Relaxed structures: Si2GeC

One point defect at a time was put into Si2GeC: C vacancy; H interstitial. The perfect cell has 32 atoms. Its lattice was held, and the atoms relaxed.

A neutral C vacancy in Si2GeC (P-4m2), 32-atom cell, relaxed in PBE (VASP):
{"group": "I-42m", "cell": {"a": 9.783, "c": 10.233}, "sites": [["C", "2b", 0, 0, 0.5], ["C", "4c", 0, 0.5, 0], ["C", "8i", 0.2424, 0.2424, 0.4978], ["Ge", "16j", 0.0051, 0.2444, 0.2415], ["Si", "8i", 0.1222, 0.1222, 0.6005], ["Si", "8i", 0.1243, 0.1243, 0.0685], ["Si", "16j", 0.1227, 0.3723, 0.4009]]}

A neutral H interstitial in Si2GeC (P-4m2), 32-atom cell, relaxed in PBE (VASP):
33
Lattice="4.8913 5.1167 -4.8913 -4.8913 5.1167 -4.8913 4.8913 5.1167 4.8913" pbc="T T T"
Si 1.242 6.608 -6.13
Si -1.191 8.644 -6.133
Si 3.491 8.595 -5.956
C 2.656 12.735 -5.121
Ge 0.034 10.263 -4.925
C 2.347 7.597 -4.811
Si -1.241 6.681 -3.768
Si 3.665 6.608 -3.706
Si 1.206 8.662 -3.671
Si 3.725 11.774 -3.745
Si 0.354 4.26 -2.819
Ge -2.384 5.069 -2.47
C 0.056 7.628 -2.521
C 4.892 7.637 -2.498
Ge 2.46 10.263 -2.499
C 4.925 12.753 -2.465
Ge 2.491 5.078 -2.438
C -0.194 2.516 -2.27
Si -1.089 8.656 -1.376
Si 6.172 6.657 -1.299
Si 3.668 8.644 -1.273
Si 1.214 1.572 -1.243
Si 1.303 6.681 -1.224
Ge 0.006 5.069 -0.081
Ge 4.865 10.194 -0.065
C 2.418 2.582 -0.037
C 2.464 7.699 0.009
Ge 0.038 10.203 -0.05
H 7 8.414 0.318
Si 1.21 3.558 1.187
Si 3.67 6.689 1.212
Si 1.24 8.674 1.217
Ge 2.477 5.086 2.389
